Trigonal SrCaCu2Sb2 from first principles

The starting structure is that of SrCuSb (P6_3/mmc), with half of the Sr replaced by Ca in one ordered arrangement.

Structure relaxed by PBE in the program VASP. Relaxed separately: the machine-learned potential PET-OMat-S.

Computing times, on virtual CPUs of a shared server
Method | k-points | One run
PBE (VASP) | 9×9×4 | 3.6 min on 1 CPU
PET-OMat-S | n/a | under 1 s on 1 CPU
One run is the wall time to compute the 6-atom cell from scratch, at fixed geometry with those k-points, plus any analysis of its bands, orbitals and charges, which differs between methods.

The density of states is a broadened average over interpolated bands, and can be 20% or more from the value at the Fermi level itself. The orbitals' densities at the program's own Fermi level add up to more than the PBE density of states. Two such values in three are over 10% too low, and some by half.

The crystal is trigonal (P-3m1). Its primitive cell in POSCAR format:
SrCaCu2Sb2
1.0
0 3.9076 2.2561
0 -3.9076 2.2561
8.5576 0 0
Ca Cu Sr Sb
1 2 1 2
Direct
0 0 0.5
0.3333 0.6667 0.7304
0.6667 0.3333 0.2696
0 0 0
0.3333 0.6667 0.2612
0.6667 0.3333 0.7388

Property | Method and value
Formation energy (eV/atom) | PBE gives −0.695, PET-OMat-S gives −0.673
Volume per atom (Å³) | PBE gives 25.15, PET-OMat-S gives 24.91
Bulk modulus (GPa) | PET-OMat-S gives 49
Density of states at E_F (states/eV per atom) | PBE gives 0.07

It has no band gap in PBE.

At 0 K, PET-OMat-S finds no imaginary vibration in a supercell of 48 atoms.